Computed properties of Ta3NbSeS11 (Pm)

This crystal was derived from TaSe3 (P21/m) by replacing 91.7% of the Se by S in an ordered pattern, then replacing 25% of the Ta by Nb in an ordered pattern.

Structure relaxed by r2SCAN+D3(BJ) in the program VASP. Relaxed separately: rev-vdW-DF2 (VASP).

Computing times, on virtual CPUs of a shared Intel Xeon server
Method | k-points | One run
r2SCAN+D3(BJ) (VASP) | 4×10×4 | 3.8 min on 8 CPUs
rev-vdW-DF2 (VASP) | 4×10×4 | 2.7 min on 8 CPUs
MVS (VASP) | 4×10×4 | 3.5 min on 6 CPUs
One run is the wall time to compute the 16-atom cell from scratch, at fixed geometry with those k-points, plus any analysis of its bands, orbitals and charges, which differs between methods.

The formation energy's elemental references include the S8 molecule. Optical values are for the mean permittivity over polarisations, from direct transitions, broadened by 0.1 eV or more, and lack excitons, local fields and phonons. They have a k-mesh of their own (6×14×6), which can leave them a few per cent off. In tests on known crystals, the index and extinction at 193 nm were typically 0.1 off, and at times 0.6. The density of states is a broadened average over interpolated bands, and can be 20% or more from the value at the Fermi level itself.

Monoclinic, Pm (No. 6), with a = 9.441 Å, b = 3.384 Å, c = 9.837 Å, β = 106.1°
S 1b (0.120, 1/2, 0.600), 1a (0.880, 0, 0.402), 1b (0.432, 1/2, 0.089), 1a (0.572, 0, 0.914), 1b (0.582, 1/2, 0.367), 1a (0.412, 0, 0.632), 1a (0.245, 0, 0.366), 1b (0.796, 1/2, 0.131), 1a (0.208, 0, 0.869), 1b (0.927, 1/2, 0.847), 1a (0.088, 0, 0.161)
Se 1b (0.736, 1/2, 0.619)
Nb 1b (0.040, 1/2, 0.328)
Ta 1a (0.958, 0, 0.676), 1b (0.377, 1/2, 0.806), 1a (0.627, 0, 0.195)

Property | r2SCAN+D3(BJ) | rev-vdW-DF2
Formation energy (eV/atom) | −1.010 | −0.974
Volume per atom (Å³) | 18.87 | 18.86
Reflectance at 589 nm (%) | 39.0 | 43.9
Refractive index at 589 nm | 4.10 | 4.39
Extinction coefficient at 193 nm | 2.25 | 2.26
Density of states within 0.4 eV of E_F (states/eV per atom) | 0.21 | 0.23

It has no band gap in r2SCAN+D3(BJ), and the states at the Fermi level are mainly S p.